Relaxed structures: Pb3SnTe4

In Pb3SnTe4, every Te atom was replaced by S or Se. Each began in the structure of Pb3SnTe4, and the atoms and the lattice relaxed within its symmetry.

Pb3SnS4 (P4/mmm), relaxed in PBE (VASP):
{"group": "P4/mmm", "cell": {"a": 4.217, "c": 11.97}, "sites": [["Pb", "1b", 0, 0, 0.5], ["Pb", "2h", 0.5, 0.5, 0.2483], ["S", "1c", 0.5, 0.5, 0], ["S", "1d", 0.5, 0.5, 0.5], ["S", "2g", 0, 0, 0.2456], ["Sn", "1a", 0, 0, 0]]}

Pb3SnSe4 (P4/mmm), relaxed in PBE (VASP):
{"group": "P4/mmm", "cell": {"a": 4.363, "c": 12.391}, "sites": [["Pb", "1b", 0, 0, 0.5], ["Pb", "2h", 0.5, 0.5, 0.249], ["Se", "1c", 0.5, 0.5, 0], ["Se", "1d", 0.5, 0.5, 0.5], ["Se", "2g", 0, 0, 0.2459], ["Sn", "1a", 0, 0, 0]]}
